Orthorhombic Cs2H2FBr3 from first principles

This crystal was derived from Cs2H2FCl3 (Fmm2) by replacing Cl by Br.

Structure relaxed by HSE06 in our DFT code. Also run on that structure: G0W0@r2SCAN (VASP). Relaxed separately: r2SCAN (our DFT code).

Computing times, on virtual CPUs of a shared AMD EPYC server
Method | k-points | One run
HSE06 (our DFT code) | 5×5×5 | 55 s on 4 CPUs
r2SCAN (our DFT code) | 5×5×5 | 66 s on 1 CPU
rSCAN (VASP) | 5×5×5 | not given
ωB97X (VASP) | 3×3×3 | not given
G0W0@r2SCAN (VASP) | 3×3×3 | not given
evGW0@r2SCAN (VASP) | 2×2×2 | not given
G0W0+BSE (VASP) | 5×5×5 | not given
One run is the wall time to compute the 8-atom cell from scratch, at fixed geometry with those k-points, plus any analysis of its bands, orbitals and charges, which differs between methods. Semilocal runs correct the energies, forces and stresses of ωB97X (VASP) for a coarse k-mesh, and a single run's time leaves them out. The time of a method with +BSE in its name includes its semilocal bands and screening, but not the run whose gap it borrows.

The G0W0@r2SCAN gap is rough, as its basis and k-mesh aren't fully converged. The formation energy's elemental references include the Br2 molecule.

The crystal is orthorhombic (Fmm2). Its primitive cell in POSCAR format:
Cs2H2FBr3
1.0
0 5.3457 -5.4421
-4.6143 0 -5.4421
-4.6143 5.3457 0
H F Br Cs
2 1 3 2
Direct
0.8063 0.8063 0.1937
0.2573 0.2573 0.7427
0.8948 0.8948 0.1052
0.6145 0.6145 0.3855
0.4121 0.0952 0.9048
0.0952 0.4121 0.5879
0.5057 0.5057 0.9943
0.0057 0.0057 0.4943

At 0 K, HSE06 finds it unstable, with imaginary vibration at the zone centre (down to 30i cm⁻¹).

Property | HSE06 | G0W0@r2SCAN | r2SCAN
Band gap (eV) | 5.15 | 6.76 | 4.68
Formation energy (eV/atom) | −1.485 | n/a | −1.570
Volume per atom (Å³) | 33.56 | n/a | 32.42
Harmonic-mean electron mass (m_e) | n/a | n/a | 0.420
Harmonic-mean hole mass (m_e) | n/a | n/a | 1.17

In HSE06 the gap is direct. The self-consistent evGW0@r2SCAN in the program VASP gives a band gap of 7.12 eV. LDA in the program GPAW disagrees on the volume per atom, giving 28.44 Å³. ωB97X typically makes a semiconductor's gap 4.2 eV too wide. The hybrid ωB97X in the program VASP disagrees on the band gap, giving 9.22 eV. Excitons were added by the Bethe-Salpeter equation (G0W0+BSE, in VASP), on PBEsol bands moved rigidly to the gap of G0W0@r2SCAN. In tests, such excitons' binding energies lay up to 35% above those of published calculations. The ions are held still. In a polar crystal their screening weakens the real binding, at times severalfold if it is well under 1 eV. The equation's k-mesh and limited bands can put its refractive index 5% off, or 10% near the absorption edge. Too narrow a borrowed gap puts the excitons too low by as much, and an index too high. In G0W0+BSE, the lowest direct exciton's binding energy is 0.85 eV, the lowest bright exciton's energy is 5.90 eV and the mean refractive index at 589 nm is 1.64. The binding energy counts from the smallest direct gap, and that exciton is bright.